Crystal record: BaAg2Bi4 (Cmmm)

This crystal was modelled from BaAu2Bi4 (Cmmm) by replacing Au by Ag.

r2SCAN+D3(BJ): meta-GGA DFT (VASP), gave the structure

Computing times, on virtual CPUs of a shared Intel Xeon server
Method | k-points | One run
r2SCAN+D3(BJ) (VASP) | 9×8×8 | 4.7 min on 16 CPUs
One run is the wall time to compute the 7-atom cell from scratch, at fixed geometry with those k-points, plus any analysis of its bands, orbitals and charges, which differs between methods.

In a related crystal, the density of states at E_F still moved on a denser k-mesh. The density of states is a broadened average over interpolated bands, and can be 20% or more from the value at the Fermi level itself.

{"space_group": "Cmmm (No. 65)", "abc_angstrom": [4.714, 19.081, 4.676], "angles": [90, 90, 90], "sites": [["Ba", "2a", 0, 0, 0], ["Ag", "4j", 0, 0.4285, 0.5], ["Bi", "4i", 0, 0.3318, 0], ["Bi", "4j", 0, 0.1656, 0.5]]}

Formation energy (eV/atom): r2SCAN+D3(BJ) gives −0.166
Volume per atom (Å³): r2SCAN+D3(BJ) gives 30.04
Density of states at E_F (states/eV per atom): r2SCAN+D3(BJ) gives 0.41

It has no band gap in r2SCAN+D3(BJ), and the states at the Fermi level are mainly Bi p.